Relaxed structures: WMoAl10

In WMoAl10, one Al atom in 30 (site 3 of 5) was replaced by Zn, Sn or Pb. All runs used one cell of 36 atoms, in which the atoms and the lattice relaxed.

WMoAl10 (P312), relaxed in LDA (VASP):
{"group": "P312", "cell": {"a": 4.851, "c": 8.768}, "sites": [["Al", "1a", 0, 0, 0], ["Al", "1b", 0, 0, 0.5], ["Al", "1d", "1/3", "2/3", 0.5], ["Al", "1e", "2/3", "1/3", 0], ["Al", "6l", 0.3384, 0.0002, 0.2496], ["Mo", "1c", "1/3", "2/3", 0], ["W", "1f", "2/3", "1/3", 0.5]]}

WMoAl10 (P312), relaxed in LAK (VASP):
{"group": "P312", "cell": {"a": 4.881, "c": 8.86}, "sites": [["Al", "1a", 0, 0, 0], ["Al", "1b", 0, 0, 0.5], ["Al", "1d", "1/3", "2/3", 0.5], ["Al", "1e", "2/3", "1/3", 0], ["Al", "6l", 0.336, 0.0005, 0.2499], ["Mo", "1c", "1/3", "2/3", 0], ["W", "1f", "2/3", "1/3", 0.5]]}

Zn substituting for Al (site 3 of 5) in WMoAl10 (P312), 1 in 30, relaxed in LDA (VASP):
{"group": "R32", "cell": {"a": 8.401, "c": 26.24}, "sites": [["Al", "6c", 0, 0, 0.1666], ["Al", "9d", 0, 0.3345, 0], ["Al", "9d", 0, 0.6659, 0], ["Al", "9e", 0, 0.3294, 0.5], ["Al", "18f", 0.1066, 0.8879, 0.4179], ["Al", "18f", 0.1083, 0.8875, 0.0835], ["Al", "18f", 0.11, 0.8893, 0.7502], ["Mo", "9e", 0, 0.6612, 0.5], ["W", "3a", 0, 0, 0], ["W", "6c", 0, 0, 0.3336], ["Zn", "3b", 0, 0, 0.5]]}

Sn substituting for Al (site 3 of 5) in WMoAl10 (P312), 1 in 30, relaxed in LDA (VASP):
{"group": "R32", "cell": {"a": 8.445, "c": 26.385}, "sites": [["Al", "6c", 0, 0, 0.3332], ["Al", "9d", 0, 0.3408, 0], ["Al", "9e", 0, 0.3306, 0.5], ["Al", "9e", 0, 0.6689, 0.5], ["Al", "18f", 0.1064, 0.8863, 0.5837], ["Al", "18f", 0.1065, 0.8867, 0.2501], ["Al", "18f", 0.1078, 0.5567, 0.5814], ["Mo", "9d", 0, 0.6644, 0], ["Sn", "3a", 0, 0, 0], ["W", "3b", 0, 0, 0.5], ["W", "6c", 0, 0, 0.167]]}

Pb substituting for Al (site 3 of 5) in WMoAl10 (P312), 1 in 30, relaxed in LDA (VASP):
{"group": "R32", "cell": {"a": 8.47, "c": 26.408}, "sites": [["Al", "6c", 0, 0, 0.1669], ["Al", "9d", 0, 0.3294, 0], ["Al", "9d", 0, 0.67, 0], ["Al", "9e", 0, 0.3427, 0.5], ["Al", "18f", 0.1052, 0.5555, 0.0807], ["Al", "18f", 0.1059, 0.8859, 0.0839], ["Al", "18f", 0.1066, 0.8871, 0.75], ["Mo", "9e", 0, 0.6609, 0.5], ["Pb", "3b", 0, 0, 0.5], ["W", "3a", 0, 0, 0], ["W", "6c", 0, 0, 0.3329]]}

Pb substituting for Al (site 3 of 5) in WMoAl10 (P312), 1 in 30, relaxed in LAK (VASP):
{"group": "R32", "cell": {"a": 8.531, "c": 26.704}, "sites": [["Al", "6c", 0, 0, 0.3331], ["Al", "9d", 0, 0.3433, 0], ["Al", "9e", 0, 0.3296, 0.5], ["Al", "9e", 0, 0.6704, 0.5], ["Al", "18f", 0.1034, 0.5542, 0.5804], ["Al", "18f", 0.1081, 0.8876, 0.5838], ["Al", "18f", 0.1088, 0.8883, 0.25], ["Mo", "9d", 0, 0.6598, 0], ["Pb", "3a", 0, 0, 0], ["W", "3b", 0, 0, 0.5], ["W", "6c", 0, 0, 0.1673]]}
